Relaxed structures: ThCr4Al8

The amount of Co in ThCr4Al8 was varied, by putting it in place of one Cr atom in cells of 26 and 13 atoms. In each cell the atoms and the lattice relaxed.

Co substituting for Cr in ThCr4Al8 (I4/mmm), 25% Co, spin-polarized, relaxed in PBEsol:
{"group": "C2/m", "cell": {"a": 5.043, "b": 12.482, "c": 6.747, "beta": 111.28}, "sites": [["Al", "8j", 0.1073, 0.3895, 0.225], ["Al", "8j", 0.1706, 0.1726, 0.3447], ["Co", "2d", 0, 0.5, 0.5], ["Cr", "2c", 0, 0, 0.5], ["Cr", "4e", 0.25, 0.25, 0], ["Th", "2a", 0, 0, 0]]}
